Relaxed structures: ScZrIn

In ScZrIn, a fraction x of the Zr atoms was replaced by Ti. Every composition used one cell of 12 atoms with 4 of these sites, and the atoms and the lattice relaxed.

ScZrIn (Cmcm), relaxed in r2SCAN (doubtful: a missing or small moment may come from starting with too little spin, or none):
{"group": "Cmcm", "cell": {"a": 5.037, "b": 8.728, "c": 6.152}, "sites": [["In", "4c", 0, 0.3334, 0.75], ["Sc", "4c", 0, 0.3333, 0.25], ["Zr", "4a", 0, 0, 0]]}

ScZrIn (Cmcm), relaxed in PBEsol:
{"group": "Cmcm", "cell": {"a": 4.99, "b": 8.646, "c": 6.051}, "sites": [["In", "4c", 0, 0.3334, 0.75], ["Sc", "4c", 0, 0.3333, 0.25], ["Zr", "4a", 0, 0, 0]]}

ScZrIn (Cmcm), relaxed in HISS (doubtful: a missing or small moment may come from starting with too little spin, or none):
{"group": "Cmcm", "cell": {"a": 5.017, "b": 8.697, "c": 6.203}, "sites": [["In", "4c", 0, 0.3333, 0.75], ["Sc", "4c", 0, 0.3335, 0.25], ["Zr", "4a", 0, 0, 0]]}

ScZrIn (Cmcm), relaxed in HSE06 (doubtful: a missing or small moment may come from starting with too little spin, or none):
{"group": "Cmcm", "cell": {"a": 5.026, "b": 8.712, "c": 6.185}, "sites": [["In", "4c", 0, 0.3333, 0.75], ["Sc", "4c", 0, 0.3334, 0.25], ["Zr", "4a", 0, 0, 0]]}

Sc4Zr3TiIn4 (C2/m), spin-polarized, relaxed in PBEsol:
{"group": "C2/m", "cell": {"a": 14.777, "b": 4.961, "c": 8.609, "beta": 125.58}, "sites": [["In", "4i", 0.1287, 0, 0.4624], ["In", "4i", 0.1302, 0.5, 0.9634], ["Sc", "4i", 0.1159, 0.5, 0.2791], ["Sc", "4i", 0.1193, 0, 0.7895], ["Ti", "2a", 0, 0, 0], ["Zr", "2d", 0, 0.5, 0.5], ["Zr", "4i", 0.2491, 0.5, 0.745]]}

Sc4Zr3TiIn4 (C2/m), spin-polarized, relaxed in HISS:
{"group": "C2/m", "cell": {"a": 15.094, "b": 4.996, "c": 8.658, "beta": 124.93}, "sites": [["In", "4i", 0.1332, 0, 0.4677], ["In", "4i", 0.1341, 0.5, 0.9665], ["Sc", "4i", 0.1099, 0.5, 0.2741], ["Sc", "4i", 0.1132, 0, 0.7829], ["Ti", "2a", 0, 0, 0], ["Zr", "2d", 0, 0.5, 0.5], ["Zr", "4i", 0.2484, 0, 0.2502]]}

Sc2ZrTiIn2 (P-3m1), spin-polarized, relaxed in r2SCAN:
{"group": "P-3m1", "cell": {"a": 4.973, "c": 6.135}, "sites": [["In", "2d", "1/3", "2/3", 0.2771], ["Sc", "2d", "1/3", "2/3", 0.7926], ["Ti", "1a", 0, 0, 0], ["Zr", "1b", 0, 0, 0.5]]}

Sc2ZrTiIn2 (started in P-3m1), spin-polarized, relaxed in PBEsol:
{"group": "C2/m", "cell": {"a": 8.545, "b": 4.932, "c": 5.981, "beta": 90.0}, "sites": [["In", "4i", 0.1667, 0.5, 0.2735], ["Sc", "4i", 0.1666, 0.5, 0.7859], ["Ti", "2a", 0, 0, 0], ["Zr", "2c", 0, 0, 0.5]]}

Sc2ZrTiIn2 (started in P-3m1), spin-polarized, relaxed in HISS:
{"group": "C2/m", "cell": {"a": 8.591, "b": 4.959, "c": 6.145, "beta": 90.01}, "sites": [["In", "4i", 0.1667, 0.5, 0.7178], ["Sc", "4i", 0.1667, 0.5, 0.2026], ["Ti", "2a", 0, 0, 0], ["Zr", "2c", 0, 0, 0.5]]}

Sc2ZrTiIn2 (P-3m1), spin-polarized, relaxed in HSE06:
{"group": "P-3m1", "cell": {"a": 4.964, "c": 6.141}, "sites": [["In", "2d", "1/3", "2/3", 0.7148], ["Sc", "2d", "1/3", "2/3", 0.1987], ["Ti", "1a", 0, 0, 0], ["Zr", "1b", 0, 0, 0.5]]}

Sc4ZrTi3In4 (C2/m), spin-polarized, relaxed in PBEsol:
{"group": "C2/m", "cell": {"a": 14.585, "b": 4.902, "c": 8.513, "beta": 125.7}, "sites": [["In", "4i", 0.1173, 0.5, 0.2826], ["In", "4i", 0.119, 0, 0.7864], ["Sc", "4i", 0.134, 0.5, 0.9693], ["Sc", "4i", 0.1357, 0, 0.467], ["Ti", "2a", 0, 0, 0], ["Ti", "4i", 0.2486, 0.5, 0.7497], ["Zr", "2d", 0, 0.5, 0.5]]}

ScTiIn (Cmcm), spin-polarized, relaxed in r2SCAN:
{"group": "Cmcm", "cell": {"a": 4.928, "b": 8.535, "c": 5.976}, "sites": [["In", "4c", 0, 0.3334, 0.75], ["Sc", "4c", 0, 0.3333, 0.25], ["Ti", "4a", 0, 0, 0]]}

ScTiIn (started in Cmcm), spin-polarized, relaxed in PBEsol:
{"group": "P6_3/mmc", "cell": {"a": 4.874, "c": 5.883}, "sites": [["In", "2d", "1/3", "2/3", 0.75], ["Sc", "2c", "1/3", "2/3", 0.25], ["Ti", "2a", 0, 0, 0]]}

ScTiIn (Cmcm), spin-polarized, relaxed in HISS:
{"group": "Cmcm", "cell": {"a": 4.899, "b": 8.484, "c": 6.187}, "sites": [["In", "4c", 0, 0.3335, 0.25], ["Sc", "4c", 0, 0.3332, 0.75], ["Ti", "4a", 0, 0, 0]]}
